Crystal record: BaSrIn4O8 (Pm)

BaSrIn4O8 was derived from BaIn2O4 (P21/m) by replacing 50% of the Ba by Sr in an ordered pattern.

VASP relaxed the cell in HSE06, with PBE PAW potentials (O, Sr_sv, In_d, Ba_sv_GW), a 520 eV cutoff, Gaussian smearing of 0.02 eV, 25% exact exchange screened at 0.2 1/Å, and energies, forces and stresses corrected to twice the k-points along each axis by r2SCAN's change. That geometry also served for G0W0@HSE06 (VASP).

Computing times, on virtual CPUs of a shared Intel Xeon server
Method | k-points | One run
HSE06 (VASP) | 2×3×2 | 9.7 min on 16 CPUs
r2SCAN (VASP) | 4×6×3 | 5.4 min on 2 CPUs
rSCAN (VASP) | 4×6×3 | 3.2 min on 12 CPUs
TASK (VASP) | 4×6×3 | 22 min on 2 CPUs
DSH (VASP) | 2×3×2 | 4.9 min on 12 CPUs
G0W0@HSE06 (VASP) | 2×2×1 | 8.6 min on 16 CPUs
evGW0@PBEsol (VASP) | 2×2×1 | 7.4 min on 8 CPUs
G0W0+BSE (VASP) | 4×6×3 | 30 min on 16 CPUs
One run is the wall time to compute the 14-atom cell from scratch, at fixed geometry with those k-points, plus any analysis of its bands, orbitals and charges, which differs between methods. One run of DSH (VASP) leaves out the run for its permittivity. Semilocal runs correct the energies, forces and stresses of HSE06 (VASP) for a coarse k-mesh, and a single run's time leaves them out. The time of a method with +BSE in its name includes its semilocal bands and screening, but not the run whose gap it borrows.

The G0W0@HSE06 gap is rough, as its basis and k-mesh aren't fully converged. Optical values are for the mean permittivity over polarisations, from direct transitions, broadened by 0.1 eV or more, and lack excitons, local fields and phonons. They have a k-mesh of their own, which can leave them a few per cent off. For G0W0@HSE06 they come from the transitions of r2SCAN, all moved by the difference between the direct gaps, which can jump by a few tenths of an eV where that gap changes its k-point or its bands. For HSE06 they come from its own bands, often on a coarser mesh. The onset of absorption is not the band gap. In tests on known crystals, it was typically 23% too low in PBEsol and 8% too low in r2SCAN, but 9% too high with the hybrid HSE06. The HSE06 k-mesh is coarse, which can put its gap about 0.1 eV off.

The crystal is monoclinic (Pm). Its primitive cell in extended XYZ format, in Å:
14
Lattice="0 -1.228 6.2167 4.3171 0 0 0 7.95 -0.0048" pbc="T T T"
O 3.238 5.411 0.262
O 1.079 1.292 5.993
O 3.238 0.417 0.9
O 1.079 6.332 5.307
O 3.238 4.738 3.441
O 1.079 1.986 2.717
O 3.238 -0.226 3.97
O 1.079 6.959 2.249
In 3.238 6.458 2.143
In 1.079 0.268 4.068
In 3.238 5.998 5.244
In 1.079 0.726 0.968
Sr 3.238 3.1 1.45
Ba 1.079 3.595 4.772

Property | Method and value
Band gap (eV) | HSE06 gives 3.61, G0W0@HSE06 gives 4.04
Formation energy (eV/atom) | HSE06 gives −2.003
Volume per atom (Å³) | HSE06 gives 15.24
Onset of strong absorption (10 per μm), in eV | HSE06 gives 4.82, G0W0@HSE06 gives 5.01

In HSE06 the gap is indirect. The self-consistent evGW0@PBEsol in the program VASP gives a band gap of 3.52 eV. LDA in the program GPAW disagrees on the band gap, giving 1.99 eV. All-electron LDA (VWN) in the program FLEUR disagrees on the band gap, giving 2.00 eV. Excitons were added by the Bethe-Salpeter equation (G0W0+BSE, in VASP), on r2SCAN bands moved rigidly to the gap of G0W0@HSE06. The equation's k-mesh and limited bands can put its refractive index 5% off, or 10% near the absorption edge. Too narrow a borrowed gap puts the excitons too low by as much, and an index too high. In G0W0+BSE, the mean refractive index at 589 nm is 2.01.

At 0 K, the machine-learned potential SevenNet-0 finds no imaginary vibration in a supercell of 56 atoms. Its HSE06 energy of mixing from BaIn2O4 and SrIn2O4 in the P21/m structure is +6 meV/atom.